Relaxed structures: HgZn2S2Se

One point defect at a time was put into HgZn2S2Se: S vacancy (next to 1 Hg and 3 Zn); Zn-on-Hg antisite; S interstitial. The perfect cell has 24 atoms. Its lattice was held, and the atoms relaxed.

A neutral S vacancy (next to 1 Hg and 3 Zn) in HgZn2S2Se (R3m), 24-atom cell, relaxed in r2SCAN:
{"group": "R3m", "cell": {"a": 7.907, "c": 29.983}, "sites": [["Hg", "3a", 0, 0, 0.7132], ["Hg", "9b", 0.0309, 0.5155, 0.7896], ["S", "3a", 0, 0, 0.9202], ["S", "9b", 0.0031, 0.5016, 0.6927], ["S", "9b", 0.0049, 0.5025, 0.9198], ["Se", "3a", 0, 0, 0.4847], ["Se", "9b", 0.0617, 0.5309, 0.4767], ["Zn", "3a", 0, 0, 0.5643], ["Zn", "3a", 0, 0, 0.9976], ["Zn", "9b", 0.0066, 0.5033, 0.5583], ["Zn", "9b", 0.0565, 0.5283, 0.9958]]}

A neutral S vacancy (next to 1 Hg and 3 Zn) in HgZn2S2Se (R3m), 24-atom cell, relaxed in PBEsol:
{"group": "R3m", "cell": {"a": 7.854, "c": 29.769}, "sites": [["Hg", "3a", 0, 0, 0.7159], ["Hg", "9b", 0.03, 0.515, 0.7882], ["S", "3a", 0, 0, 0.9202], ["S", "9b", 0.0041, 0.502, 0.6935], ["S", "9b", 0.005, 0.5025, 0.9198], ["Se", "3a", 0, 0, 0.4843], ["Se", "9b", 0.0646, 0.5323, 0.4762], ["Zn", "3a", 0, 0, 0.5643], ["Zn", "3a", 0, 0, 0.9979], ["Zn", "9b", 0.0062, 0.5031, 0.5582], ["Zn", "9b", 0.0537, 0.5269, 0.9963]]}

A neutral Zn-on-Hg antisite in HgZn2S2Se (R3m), 24-atom cell, relaxed in r2SCAN:
{"group": "R3m", "cell": {"a": 7.907, "c": 29.983}, "sites": [["Hg", "9b", 0.0025, 0.5013, 0.7711], ["S", "3a", 0, 0, 0.6946], ["S", "3a", 0, 0, 0.9183], ["S", "9b", 0.0004, 0.5002, 0.687], ["S", "9b", 0.1669, 0.3337, 0.2523], ["Se", "3a", 0, 0, 0.48], ["Se", "9b", 0.0161, 0.508, 0.4779], ["Zn", "3a", 0, 0, 0.5613], ["Zn", "3a", 0, 0, 0.7754], ["Zn", "3a", 0, 0, 0.9965], ["Zn", "9b", 0.0008, 0.5004, 0.5607], ["Zn", "9b", 0.1691, 0.3382, 0.3312]]}

A neutral Zn-on-Hg antisite in HgZn2S2Se (R3m), 24-atom cell, relaxed in PBEsol:
{"group": "R3m", "cell": {"a": 7.854, "c": 29.769}, "sites": [["Hg", "9b", 0.0029, 0.5014, 0.7712], ["S", "3a", 0, 0, 0.6943], ["S", "3a", 0, 0, 0.9183], ["S", "9b", 0.0005, 0.5002, 0.6872], ["S", "9b", 0.1667, 0.3335, 0.2522], ["Se", "3a", 0, 0, 0.4799], ["Se", "9b", 0.0167, 0.5083, 0.4778], ["Zn", "3a", 0, 0, 0.5615], ["Zn", "3a", 0, 0, 0.7745], ["Zn", "3a", 0, 0, 0.9968], ["Zn", "9b", 0.0009, 0.5004, 0.5608], ["Zn", "9b", 0.1689, 0.3377, 0.3313]]}

A neutral S interstitial in HgZn2S2Se (R3m), 24-atom cell, relaxed in r2SCAN:
{"group": "R3m", "cell": {"a": 7.907, "c": 29.983}, "sites": [["Hg", "3a", 0, 0, 0.7598], ["Hg", "9b", 0.1694, 0.3388, 0.1059], ["S", "3a", 0, 0, 0.1802], ["S", "3a", 0, 0, 0.68], ["S", "3a", 0, 0, 0.9189], ["S", "9b", 0.001, 0.5005, 0.6886], ["S", "9b", 0.1696, 0.3393, 0.2547], ["Se", "3a", 0, 0, 0.4842], ["Se", "9b", 0.0279, 0.5139, 0.4791], ["Zn", "3a", 0, 0, 0.5667], ["Zn", "3a", 0, 0, 0.9961], ["Zn", "9b", 0.007, 0.5035, 0.998], ["Zn", "9b", 0.1717, 0.3435, 0.8966]]}

A neutral S interstitial in HgZn2S2Se (R3m), 24-atom cell, relaxed in PBEsol:
{"group": "R3m", "cell": {"a": 7.854, "c": 29.769}, "sites": [["Hg", "3a", 0, 0, 0.7593], ["Hg", "9b", 0.1693, 0.3386, 0.106], ["S", "3a", 0, 0, 0.1802], ["S", "3a", 0, 0, 0.6793], ["S", "3a", 0, 0, 0.9188], ["S", "9b", 0.0012, 0.5006, 0.6887], ["S", "9b", 0.1692, 0.3383, 0.2545], ["Se", "3a", 0, 0, 0.4842], ["Se", "9b", 0.0278, 0.5139, 0.4791], ["Zn", "3a", 0, 0, 0.5671], ["Zn", "3a", 0, 0, 0.9964], ["Zn", "9b", 0.0079, 0.5039, 0.9981], ["Zn", "9b", 0.1713, 0.3426, 0.8967]]}
